Relaxed structures: Nb2CO

The amount of Hf in Nb2CO was varied, by putting it in place of one Nb atom (next to 3 C and 3 O) in cells of 36 and 12 atoms. In each cell the atoms and the lattice relaxed.

Hf substituting for Nb (next to 3 C and 3 O) in Nb2CO (P-62m), 5.56% Hf, relaxed in LDA (Quantum ESPRESSO):
{"group": "R3", "cell": {"a": 9.051, "c": 17.478}, "sites": [["C", "9b", 0.1983, 0.4645, 0.9987], ["C", "9b", 0.1999, 0.0673, 0.9999], ["C", "9b", 0.2003, 0.4664, 0.3334], ["Hf", "3a", 0, 0, 0.4154], ["Nb", "3a", 0, 0, 0.0799], ["Nb", "3a", 0, 0, 0.2533], ["Nb", "3a", 0, 0, 0.5876], ["Nb", "3a", 0, 0, 0.7465], ["Nb", "3a", 0, 0, 0.9199], ["Nb", "9b", 0, 0.667, 0.0001], ["Nb", "9b", 0.0003, 0.3333, 0.0796], ["Nb", "9b", 0.0004, 0.3337, 0.5868], ["Nb", "9b", 0.0006, 0.6672, 0.8333], ["O", "9b", 0.2009, 0.4629, 0.1678], ["O", "9b", 0.2019, 0.4639, 0.833], ["O", "9b", 0.2021, 0.0712, 0.8331]]}

Hf substituting for Nb (next to 3 C and 3 O) in Nb2CO (P-62m), 16.7% Hf, relaxed in LDA (Quantum ESPRESSO):
12
Lattice="5.238 0 0 -2.619 4.5363 0 0 0 5.8594" pbc="T T T"
Nb 0 0 0.005
Nb 2.619 1.512 1.387
Hf 0 3.024 1.443
Nb 0 0 2.928
O 2.056 0.015 2.941
O 4.197 1.773 2.941
O 1.604 2.748 2.941
Nb 2.619 1.512 4.458
Nb 0 3.024 4.468
C 2.087 0.014 5.835
C 4.182 1.8 5.835
C 1.588 2.722 5.835
